Relaxed structures: MgCd2Se3

In MgCd2Se3, every Mg atom was replaced by Be or Pb. Each began in the structure of MgCd2Se3, and the atoms and the lattice relaxed within its symmetry.

MgCd2Se3 (P3m1), relaxed in r2SCAN (our DFT code):
{"group": "P3m1", "cell": {"a": 4.296, "c": 21.011}, "sites": [["Cd", "1a", 0, 0, 0.5029], ["Cd", "1b", "1/3", "2/3", 0.1628], ["Cd", "1c", "2/3", "1/3", 0.3331], ["Cd", "1c", "2/3", "1/3", 0.8326], ["Mg", "1a", 0, 0, 0.9995], ["Mg", "1b", "1/3", "2/3", 0.6694], ["Se", "1a", 0, 0, 0.3767], ["Se", "1a", 0, 0, 0.877], ["Se", "1b", "1/3", "2/3", 0.0363], ["Se", "1b", "1/3", "2/3", 0.5469], ["Se", "1c", "2/3", "1/3", 0.2068], ["Se", "1c", "2/3", "1/3", 0.7062]]}

MgCd2Se3 (P3m1), relaxed in LDA (Quantum ESPRESSO):
{"group": "P3m1", "cell": {"a": 4.216, "c": 20.557}, "sites": [["Cd", "1a", 0, 0, 0.5026], ["Cd", "1b", "1/3", "2/3", 0.1633], ["Cd", "1c", "2/3", "1/3", 0.3332], ["Cd", "1c", "2/3", "1/3", 0.8326], ["Mg", "1a", 0, 0, 0.9999], ["Mg", "1b", "1/3", "2/3", 0.6695], ["Se", "1a", 0, 0, 0.3764], ["Se", "1a", 0, 0, 0.8766], ["Se", "1b", "1/3", "2/3", 0.0367], ["Se", "1b", "1/3", "2/3", 0.5461], ["Se", "1c", "2/3", "1/3", 0.2069], ["Se", "1c", "2/3", "1/3", 0.7062]]}

BeCd2Se3 (P3m1), relaxed in r2SCAN (our DFT code):
{"group": "P3m1", "cell": {"a": 4.089, "c": 20.561}, "sites": [["Be", "1a", 0, 0, 0.991], ["Be", "1b", "1/3", "2/3", 0.6721], ["Cd", "1a", 0, 0, 0.512], ["Cd", "1b", "1/3", "2/3", 0.1495], ["Cd", "1c", "2/3", "1/3", 0.3309], ["Cd", "1c", "2/3", "1/3", 0.8306], ["Se", "1a", 0, 0, 0.3852], ["Se", "1a", 0, 0, 0.8843], ["Se", "1b", "1/3", "2/3", 0.0217], ["Se", "1b", "1/3", "2/3", 0.5655], ["Se", "1c", "2/3", "1/3", 0.2041], ["Se", "1c", "2/3", "1/3", 0.7029]]}

BeCd2Se3 (P3m1), relaxed in LDA (Quantum ESPRESSO):
{"group": "P3m1", "cell": {"a": 4.002, "c": 20.149}, "sites": [["Be", "1a", 0, 0, 0.992], ["Be", "1b", "1/3", "2/3", 0.6734], ["Cd", "1a", 0, 0, 0.5119], ["Cd", "1b", "1/3", "2/3", 0.1488], ["Cd", "1c", "2/3", "1/3", 0.3306], ["Cd", "1c", "2/3", "1/3", 0.8302], ["Se", "1a", 0, 0, 0.3852], ["Se", "1a", 0, 0, 0.8845], ["Se", "1b", "1/3", "2/3", 0.021], ["Se", "1b", "1/3", "2/3", 0.566], ["Se", "1c", "2/3", "1/3", 0.2038], ["Se", "1c", "2/3", "1/3", 0.7025]]}

PbCd2Se3 (P3m1), unstable to distortion according to a learned potential, relaxed in PBEsol (our DFT code):
{"group": "P3m1", "cell": {"a": 4.334, "c": 23.041}, "sites": [["Cd", "1a", 0, 0, 0.4835], ["Cd", "1b", "1/3", "2/3", 0.1822], ["Cd", "1c", "2/3", "1/3", 0.3329], ["Cd", "1c", "2/3", "1/3", 0.8328], ["Pb", "1a", 0, 0, 0.0051], ["Pb", "1b", "1/3", "2/3", 0.656], ["Se", "1a", 0, 0, 0.3677], ["Se", "1a", 0, 0, 0.8696], ["Se", "1b", "1/3", "2/3", 0.066], ["Se", "1b", "1/3", "2/3", 0.5206], ["Se", "1c", "2/3", "1/3", 0.2167], ["Se", "1c", "2/3", "1/3", 0.7169]]}
